Relaxed structures: Al7As5Sb2

One point defect at a time was put into Al7As5Sb2: As vacancy (site 3 of 3); Cu interstitial. The perfect cell has 28 atoms. Its lattice was held, and the atoms relaxed.

Al7As5Sb2 (Cm), relaxed in r2SCAN (VASP):
{"group": "Cm", "cell": {"a": 7.111, "b": 28.899, "c": 4.117, "beta": 125.37}, "sites": [["Al", "2a", 0.0074, 0, 0.0072], ["Al", "4b", 0.0086, 0.4314, 0.0085], ["Al", "4b", 0.0107, 0.1359, 0.0107], ["Al", "4b", 0.4747, 0.2081, 0.9749], ["As", "2a", 0.2524, 0, 0.7522], ["As", "4b", 0.2488, 0.1362, 0.7488], ["As", "4b", 0.2512, 0.4316, 0.7511], ["Sb", "4b", 0.2511, 0.2885, 0.7513]]}

Al7As5Sb2 (started in Cm), relaxed in PBEsol (VASP) (doubtful: it relaxed to a cell whose proportions differ from the given one's by over 8%):
{"group": "Imm2", "cell": {"a": 4.118, "b": 28.893, "c": 5.794}, "sites": [["Al", "2b", 0, 0.5, 0.0078], ["Al", "4d", 0, 0.0685, 0.0089], ["Al", "4d", 0, 0.2081, 0.9747], ["Al", "4d", 0, 0.364, 0.0105], ["As", "2a", 0, 0, 0.752], ["As", "4d", 0, 0.1362, 0.7485], ["As", "4d", 0, 0.4316, 0.7509], ["Sb", "4d", 0, 0.2884, 0.7515]]}

A neutral As vacancy (site 3 of 3) in Al7As5Sb2 (Cm), 28-atom cell, relaxed in r2SCAN (VASP):
27
Lattice="-4.1166 0 -5.7985 -4.1166 0 5.7985 2.0583 14.4492 2.8993" pbc="T T T"
As -3.941 2.163 -4.543
Al -2.2 6.044 -2.836
As -1.997 0.043 -1.507
As -6.061 0.128 -1.499
As -2.042 3.981 -1.523
Sb -2.093 8.344 -1.467
As -2.022 12.542 -1.495
Al -4.111 3.883 -0.216
Al -4.066 12.512 -0.051
Al -4.017 0.006 -0.027
Al -4.153 8.382 0.153
Al -0.11 8.367 0.258
As -3.965 2.034 1.444
Sb -4.175 6.008 1.438
As -4.117 10.506 1.451
As -0.039 10.502 1.484
Sb -0.35 6.066 1.651
Al -6.079 2.033 2.777
Al -1.799 2.188 2.828
Al -6.185 10.544 2.835
Al -2.087 10.403 2.904
Al -2.395 5.444 3.498
Sb -2.168 8.103 4.416
As -2.031 12.439 4.352
Al -4.043 4.233 5.555
Al -4.041 0.089 5.7
Al -4.104 12.47 5.756

A neutral As vacancy (site 3 of 3) in Al7As5Sb2 (Cm), 28-atom cell, relaxed in PBEsol (VASP) (doubtful: it relaxed to a cell whose proportions differ from the given one's by over 8%):
27
Lattice="-4.1177 0 -5.7944 -4.1177 0 5.7944 2.0588 14.4463 2.8972" pbc="T T T"
As -3.925 2.178 -4.53
Al -2.194 6.023 -2.852
As -1.99 0.053 -1.501
As -6.048 0.161 -1.488
As -2.049 3.975 -1.512
Sb -2.098 8.326 -1.483
As -2.017 12.547 -1.492
Al -4.207 3.83 -0.312
Al -4.004 0.027 -0.007
Al -4.059 12.532 -0.042
Al -4.166 8.368 0.153
Al -0.12 8.354 0.27
Sb -4.175 5.968 1.385
As -4.117 10.502 1.445
As -3.923 2.067 1.457
As -0.042 10.497 1.485
Sb -0.384 6.058 1.663
Al -6.047 2.041 2.763
Al -6.185 10.543 2.836
Al -1.752 2.28 2.894
Al -2.091 10.392 2.913
Al -2.43 5.391 3.505
Sb -2.188 8.065 4.392
As -2.026 12.438 4.356
Al -4.041 4.228 5.555
Al -4.033 0.103 5.699
Al -4.101 12.476 5.756

A neutral Cu interstitial in Al7As5Sb2 (Cm), 28-atom cell, relaxed in r2SCAN (VASP):
29
Lattice="-4.1166 0 -5.7985 -4.1166 0 5.7985 2.0583 14.4492 2.8993" pbc="T T T"
As -4.116 2.022 -4.412
Al -2.008 5.963 -2.718
As -2.064 0 -1.459
As -2.088 3.868 -1.462
As -2.051 12.495 -1.452
Sb -2.061 8.357 -1.44
Al -4.117 3.827 -0.096
Al -4.114 12.447 -0.055
Al -4.114 8.383 0.18
Al 0.003 8.529 0.24
Sb -4.117 6.034 1.386
As -4.113 14.415 1.428
As -4.119 1.928 1.456
Sb -0.002 6.156 1.511
As -4.115 10.486 1.451
As 0 10.581 1.519
Al -6.203 1.944 2.818
Al -2.032 1.924 2.815
Al -2.083 10.532 2.854
Al -6.148 10.552 2.853
Al -2.063 14.43 2.851
Al -2.111 5.946 3.081
As -2.03 3.85 4.335
Sb -2.049 8.34 4.36
As -2.066 12.464 4.357
Cu -4.117 6.521 4.524
Al -4.114 0.024 5.741
Al -4.117 4.02 5.651
Al -4.12 12.491 5.757

A neutral Cu interstitial in Al7As5Sb2 (Cm), 28-atom cell, relaxed in PBEsol (VASP) (doubtful: it relaxed to a cell whose proportions differ from the given one's by over 8%):
29
Lattice="-4.1177 0 -5.7944 -4.1177 0 5.7944 2.0588 14.4463 2.8972" pbc="T T T"
As -4.117 2.032 -4.409
Al -2.018 5.963 -2.723
As -2.064 0.005 -1.453
As -2.086 3.873 -1.457
As -2.05 12.497 -1.45
Sb -2.056 8.349 -1.443
Al -4.119 3.821 -0.093
Al -4.114 12.443 -0.06
Al -4.113 8.371 0.178
Al 0.005 8.54 0.237
Sb -4.12 6.027 1.388
As -4.116 10.48 1.443
As -4.113 14.41 1.429
As -4.12 1.923 1.463
Sb -0.005 6.168 1.503
As -0.001 10.591 1.527
Al -6.206 1.946 2.816
Al -2.03 1.919 2.813
Al -2.063 14.425 2.847
Al -6.145 10.549 2.852
Al -2.089 10.523 2.854
Al -2.108 5.94 3.074
As -2.034 3.848 4.336
Sb -2.053 8.327 4.352
As -2.067 12.46 4.355
Cu -4.118 6.509 4.526
Al -4.117 4.024 5.65
Al -4.113 0.029 5.735
Al -4.12 12.495 5.752
